Relaxed structures: B6P

One point defect at a time was put into B6P: B vacancy (next to 6 B); P vacancy; O interstitial. The perfect cell has 28 atoms. Its lattice was held, and the atoms relaxed.

A neutral B vacancy (next to 6 B) in B6P (R-3m), 28-atom cell, relaxed in PBE (VASP):
27
Lattice="0 2.9963 5.1898 0 2.9963 -5.1898 -7.9017 0 3.4599" pbc="T T T"
B -0.353 2.996 -3.542
P -3.104 2.996 -1.721
P -0.845 2.996 -1.721
B -0.321 1.388 -0.828
B -0.321 4.605 -0.828
B -3.645 2.996 0.108
B -1.384 0.93 0.545
B -1.384 5.063 0.545
B -4.289 1.575 0.927
B -5.245 2.996 0.877
B -4.289 4.418 0.927
B -2.56 2.058 1.183
B -2.56 3.934 1.183
B -5.353 2.034 2.301
B -5.353 3.959 2.301
B -3.613 1.593 2.549
B -3.613 4.399 2.549
B -6.536 0.906 2.829
B -2.577 2.996 2.807
B -6.536 5.086 2.829
B -4.288 2.996 3.36
B -1.398 2.996 4.103
B -7.525 1.331 4.256
B -7.525 4.662 4.256
P -7.065 2.996 5.134
P -4.834 2.996 5.188
B -7.596 2.996 6.965

A neutral P vacancy in B6P (R-3m), 28-atom cell, spin-polarized, relaxed in PBE (VASP):
{"group": "R3m", "cell": {"a": 5.993, "c": 23.705}, "sites": [["B", "9b", 0.0228, 0.5114, 0.6523], ["B", "9b", 0.0286, 0.5143, 0.1535], ["B", "9b", 0.1033, 0.2066, 0.0582], ["B", "9b", 0.1055, 0.2109, 0.559], ["B", "9b", 0.1768, 0.3536, 0.6805], ["B", "9b", 0.177, 0.354, 0.1812], ["B", "9b", 0.2068, 0.1034, 0.9411], ["B", "9b", 0.2132, 0.1066, 0.4411], ["P", "3a", 0, 0, 0.2034], ["P", "3a", 0, 0, 0.298], ["P", "3a", 0, 0, 0.7004]]}

A neutral O interstitial in B6P (R-3m), 28-atom cell, relaxed in PBE (VASP):
29
Lattice="0 2.9963 5.1898 0 2.9963 -5.1898 -7.9017 0 3.4599" pbc="T T T"
B -0.204 3.091 -3.633
P -0.815 3.033 -1.792
P -3.11 2.899 -1.715
B -0.381 1.429 -0.867
B -0.199 4.657 -0.927
B -6.425 3.12 -0.735
B -3.654 2.841 0.128
B -1.106 5.176 0.426
B -1.394 0.923 0.521
B -5.338 2.986 0.603
B -4.388 1.496 0.93
B -4.254 4.308 0.93
O -1.504 4.034 1.068
B -2.694 1.83 1.233
B -2.715 3.571 1.353
B -5.43 2.079 2.219
B -5.336 3.933 2.24
B -3.76 1.461 2.575
B -3.649 4.271 2.6
B -6.557 1.019 2.832
B -6.423 5.159 2.793
B -2.69 2.808 2.922
B -4.384 2.904 3.366
B -1.39 2.971 4.063
B -7.563 1.486 4.193
B -7.339 4.72 4.152
P -7.049 3.075 5.101
P -4.843 2.898 5.204
B -7.559 3.07 6.933
